Relaxed structures: HfTiSi2O8

Biaxial strain was applied to HfTiSi2O8 in the (010) plane. Positive strain is tensile. Indices refer to the conventional cell of the ordered crystal (Pmmm). The atoms and the rest of the lattice relaxed, so that the only stress is the imposed one.

HfTiSi2O8 (Pmmm), unstable to distortion according to a learned potential, relaxed in r2SCAN (VASP):
{"group": "Pmmm", "cell": {"a": 2.887, "b": 6.313, "c": 6.403}, "sites": [["Hf", "1e", 0, 0.5, 0], ["O", "2o", 0.5, 0.2769, 0], ["O", "2p", 0.5, 0.1804, 0.5], ["O", "2q", 0, 0, 0.192], ["O", "2r", 0, 0.5, 0.311], ["Si", "1b", 0.5, 0, 0], ["Si", "1c", 0, 0, 0.5], ["Ti", "1h", 0.5, 0.5, 0.5]]}

HfTiSi2O8 (Pmmm), unstable to distortion according to a learned potential, relaxed in PBEsol (VASP):
{"group": "Pmmm", "cell": {"a": 2.886, "b": 6.323, "c": 6.401}, "sites": [["Hf", "1e", 0, 0.5, 0], ["O", "2o", 0.5, 0.2776, 0], ["O", "2p", 0.5, 0.1812, 0.5], ["O", "2q", 0, 0, 0.1921], ["O", "2r", 0, 0.5, 0.3114], ["Si", "1b", 0.5, 0, 0], ["Si", "1c", 0, 0, 0.5], ["Ti", "1h", 0.5, 0.5, 0.5]]}

HfTiSi2O8 (Pmmm), -1.5% biaxial strain in the (010) plane, relaxed in r2SCAN (VASP):
{"group": "Pmmm", "cell": {"a": 2.844, "b": 6.307, "c": 6.347}, "sites": [["Hf", "1c", 0, 0, 0.5], ["O", "2m", 0, 0.1929, 0], ["O", "2n", 0, 0.3108, 0.5], ["O", "2s", 0.5, 0, 0.2759], ["O", "2t", 0.5, 0.5, 0.1806], ["Si", "1b", 0.5, 0, 0], ["Si", "1e", 0, 0.5, 0], ["Ti", "1h", 0.5, 0.5, 0.5]]}

HfTiSi2O8 (Pmmm), -1.5% biaxial strain in the (010) plane, relaxed in PBEsol (VASP):
{"group": "Pmmm", "cell": {"a": 2.842, "b": 6.305, "c": 6.357}, "sites": [["Hf", "1c", 0, 0, 0.5], ["O", "2m", 0, 0.193, 0], ["O", "2n", 0, 0.3112, 0.5], ["O", "2s", 0.5, 0, 0.2765], ["O", "2t", 0.5, 0.5, 0.1814], ["Si", "1b", 0.5, 0, 0], ["Si", "1e", 0, 0.5, 0], ["Ti", "1h", 0.5, 0.5, 0.5]]}

HfTiSi2O8 (Pmmm), -3% biaxial strain in the (010) plane, relaxed in r2SCAN (VASP):
{"group": "Pmmm", "cell": {"a": 2.8, "b": 6.211, "c": 6.382}, "sites": [["Hf", "1c", 0, 0, 0.5], ["O", "2m", 0, 0.1937, 0], ["O", "2n", 0, 0.3105, 0.5], ["O", "2s", 0.5, 0, 0.2749], ["O", "2t", 0.5, 0.5, 0.1809], ["Si", "1b", 0.5, 0, 0], ["Si", "1e", 0, 0.5, 0], ["Ti", "1h", 0.5, 0.5, 0.5]]}

HfTiSi2O8 (Pmmm), -3% biaxial strain in the (010) plane, relaxed in PBEsol (VASP):
{"group": "Pmmm", "cell": {"a": 2.799, "b": 6.209, "c": 6.392}, "sites": [["Hf", "1c", 0, 0, 0.5], ["O", "2m", 0, 0.1939, 0], ["O", "2n", 0, 0.3109, 0.5], ["O", "2s", 0.5, 0, 0.2755], ["O", "2t", 0.5, 0.5, 0.1817], ["Si", "1b", 0.5, 0, 0], ["Si", "1e", 0, 0.5, 0], ["Ti", "1h", 0.5, 0.5, 0.5]]}

HfTiSi2O8 (Pmmm), -4.5% biaxial strain in the (010) plane, relaxed in r2SCAN (VASP):
{"group": "Pmmm", "cell": {"a": 2.757, "b": 6.115, "c": 6.417}, "sites": [["Hf", "1c", 0, 0, 0.5], ["O", "2m", 0, 0.1945, 0], ["O", "2n", 0, 0.3103, 0.5], ["O", "2s", 0.5, 0, 0.2739], ["O", "2t", 0.5, 0.5, 0.1812], ["Si", "1b", 0.5, 0, 0], ["Si", "1e", 0, 0.5, 0], ["Ti", "1h", 0.5, 0.5, 0.5]]}

HfTiSi2O8 (Pmmm), -4.5% biaxial strain in the (010) plane, relaxed in PBEsol (VASP):
{"group": "Pmmm", "cell": {"a": 2.756, "b": 6.113, "c": 6.428}, "sites": [["Hf", "1c", 0, 0, 0.5], ["O", "2m", 0, 0.1947, 0], ["O", "2n", 0, 0.3107, 0.5], ["O", "2s", 0.5, 0, 0.2743], ["O", "2t", 0.5, 0.5, 0.1821], ["Si", "1b", 0.5, 0, 0], ["Si", "1e", 0, 0.5, 0], ["Ti", "1h", 0.5, 0.5, 0.5]]}

HfTiSi2O8 (Pmmm), -4.5% biaxial strain in the (010) plane, other dimensions held, relaxed in r2SCAN (VASP):
{"group": "Pmmm", "cell": {"a": 2.757, "b": 6.115, "c": 6.313}, "sites": [["Hf", "1c", 0, 0, 0.5], ["O", "2m", 0, 0.1955, 0], ["O", "2n", 0, 0.31, 0.5], ["O", "2s", 0.5, 0, 0.2733], ["O", "2t", 0.5, 0.5, 0.1821], ["Si", "1b", 0.5, 0, 0], ["Si", "1e", 0, 0.5, 0], ["Ti", "1h", 0.5, 0.5, 0.5]]}

HfTiSi2O8 (Pmmm), -4.5% biaxial strain in the (010) plane, other dimensions held, relaxed in PBEsol (VASP):
{"group": "Pmmm", "cell": {"a": 2.756, "b": 6.113, "c": 6.323}, "sites": [["Hf", "1c", 0, 0, 0.5], ["O", "2m", 0, 0.1956, 0], ["O", "2n", 0, 0.3104, 0.5], ["O", "2s", 0.5, 0, 0.2737], ["O", "2t", 0.5, 0.5, 0.183], ["Si", "1b", 0.5, 0, 0], ["Si", "1e", 0, 0.5, 0], ["Ti", "1h", 0.5, 0.5, 0.5]]}
